Relaxed structures: Hf5Os4Co

Biaxial strain was applied to Hf5Os4Co in the (001) plane. Positive strain is tensile. The atoms and the rest of the lattice relaxed, so that the only stress is the imposed one.

Hf5Os4Co (P4/mmm), relaxed in vdW-DF3-opt2 (Quantum ESPRESSO):
{"group": "P4/mmm", "cell": {"a": 3.232, "c": 15.956}, "sites": [["Co", "1d", 0.5, 0.5, 0.5], ["Hf", "1a", 0, 0, 0], ["Hf", "2g", 0, 0, 0.2028], ["Hf", "2g", 0, 0, 0.4052], ["Os", "2h", 0.5, 0.5, 0.1018], ["Os", "2h", 0.5, 0.5, 0.3053]]}

Hf5Os4Co (P4/mmm), -3% biaxial strain in the (001) plane, spin-polarized, relaxed in PBEsol (our DFT code):
{"group": "P4/mmm", "cell": {"a": 3.121, "c": 16.443}, "sites": [["Co", "1d", 0.5, 0.5, 0.5], ["Hf", "1a", 0, 0, 0], ["Hf", "2g", 0, 0, 0.2017], ["Hf", "2g", 0, 0, 0.4036], ["Os", "2h", 0.5, 0.5, 0.101], ["Os", "2h", 0.5, 0.5, 0.3032]]}

Hf5Os4Co (P4/mmm), -1.5% biaxial strain in the (001) plane, relaxed in PBEsol (our DFT code):
{"group": "P4/mmm", "cell": {"a": 3.169, "c": 16.076}, "sites": [["Co", "1d", 0.5, 0.5, 0.5], ["Hf", "1a", 0, 0, 0], ["Hf", "2g", 0, 0, 0.2028], ["Hf", "2g", 0, 0, 0.4053], ["Os", "2h", 0.5, 0.5, 0.1017], ["Os", "2h", 0.5, 0.5, 0.3051]]}

Hf5Os4Co (P4/mmm), +1.5% biaxial strain in the (001) plane, relaxed in PBEsol (our DFT code):
{"group": "P4/mmm", "cell": {"a": 3.266, "c": 15.737}, "sites": [["Co", "1d", 0.5, 0.5, 0.5], ["Hf", "1a", 0, 0, 0], ["Hf", "2g", 0, 0, 0.2027], ["Hf", "2g", 0, 0, 0.4048], ["Os", "2h", 0.5, 0.5, 0.1017], ["Os", "2h", 0.5, 0.5, 0.3051]]}

Hf5Os4Co (P4/mmm), +3% biaxial strain in the (001) plane, relaxed in PBEsol (our DFT code):
{"group": "P4/mmm", "cell": {"a": 3.314, "c": 15.608}, "sites": [["Co", "1d", 0.5, 0.5, 0.5], ["Hf", "1a", 0, 0, 0], ["Hf", "2g", 0, 0, 0.2026], ["Hf", "2g", 0, 0, 0.4045], ["Os", "2h", 0.5, 0.5, 0.1016], ["Os", "2h", 0.5, 0.5, 0.3051]]}

Hf5Os4Co (P4/mmm), +3% biaxial strain in the (001) plane, relaxed in vdW-DF3-opt2 (Quantum ESPRESSO):
{"group": "P4/mmm", "cell": {"a": 3.329, "c": 15.678}, "sites": [["Co", "1d", 0.5, 0.5, 0.5], ["Hf", "1a", 0, 0, 0], ["Hf", "2g", 0, 0, 0.2027], ["Hf", "2g", 0, 0, 0.4046], ["Os", "2h", 0.5, 0.5, 0.1017], ["Os", "2h", 0.5, 0.5, 0.3052]]}

Hf5Os4Co (P4/mmm), +3% biaxial strain in the (001) plane, other dimensions held, relaxed in PBEsol (our DFT code):
{"group": "P4/mmm", "cell": {"a": 3.314, "c": 15.882}, "sites": [["Co", "1d", 0.5, 0.5, 0.5], ["Hf", "1a", 0, 0, 0], ["Hf", "2g", 0, 0, 0.2024], ["Hf", "2g", 0, 0, 0.4042], ["Os", "2h", 0.5, 0.5, 0.1015], ["Os", "2h", 0.5, 0.5, 0.3048]]}
